Relaxed structures: Mo2SeTe3

In Mo2SeTe3, one Te atom in 12 (site 1 of 3) was replaced by Cl, As or Bi. All runs used one cell of 24 atoms, in which the atoms and the lattice relaxed.

Cl substituting for Te (site 1 of 3) in Mo2SeTe3 (P3m1), 1 in 12, relaxed in rev-vdW-DF2 (VASP):
{"group": "P3m1", "cell": {"a": 6.892, "c": 13.813}, "sites": [["Cl", "1a", 0, 0, 0.3773], ["Mo", "1a", 0, 0, 0.7602], ["Mo", "1c", "2/3", "1/3", 0.2477], ["Mo", "3d", 0.1454, 0.2908, 0.248], ["Mo", "3d", 0.5004, 0.0008, 0.7593], ["Se", "1c", "2/3", "1/3", 0.8769], ["Se", "3d", 0.1673, 0.3347, 0.8761], ["Te", "1a", 0, 0, 0.0964], ["Te", "1c", "2/3", "1/3", 0.6241], ["Te", "3d", 0.0046, 0.5023, 0.3781], ["Te", "3d", 0.0093, 0.5047, 0.1194], ["Te", "3d", 0.1662, 0.3324, 0.6248]]}

As substituting for Te (site 1 of 3) in Mo2SeTe3 (P3m1), 1 in 12, relaxed in rev-vdW-DF2 (VASP):
{"group": "P3m1", "cell": {"a": 6.954, "c": 13.426}, "sites": [["As", "1a", 0, 0, 0.3701], ["Mo", "1a", 0, 0, 0.7587], ["Mo", "1c", "2/3", "1/3", 0.251], ["Mo", "3d", 0.0006, 0.5003, 0.7572], ["Mo", "3d", 0.1629, 0.3258, 0.2511], ["Se", "1c", "2/3", "1/3", 0.8762], ["Se", "3d", 0.1672, 0.3343, 0.8767], ["Te", "1a", 0, 0, 0.1104], ["Te", "1c", "2/3", "1/3", 0.6202], ["Te", "3d", 0.0018, 0.5009, 0.3853], ["Te", "3d", 0.1653, 0.3306, 0.6195], ["Te", "3d", 0.5003, 0.0005, 0.1146]]}

Bi substituting for Te (site 1 of 3) in Mo2SeTe3 (P3m1), 1 in 12, relaxed in rev-vdW-DF2 (VASP):
{"group": "P3m1", "cell": {"a": 6.941, "c": 13.805}, "sites": [["Bi", "1a", 0, 0, 0.3937], ["Mo", "1a", 0, 0, 0.7615], ["Mo", "1c", "2/3", "1/3", 0.2437], ["Mo", "3d", 0.1638, 0.3276, 0.2421], ["Mo", "3d", 0.5003, 0.0005, 0.7622], ["Se", "1c", "2/3", "1/3", 0.8782], ["Se", "3d", 0.1665, 0.3329, 0.8779], ["Te", "1a", 0, 0, 0.1082], ["Te", "1c", "2/3", "1/3", 0.627], ["Te", "3d", 0.0009, 0.5004, 0.1103], ["Te", "3d", 0.1672, 0.3345, 0.6276], ["Te", "3d", 0.5001, 0.0003, 0.3757]]}
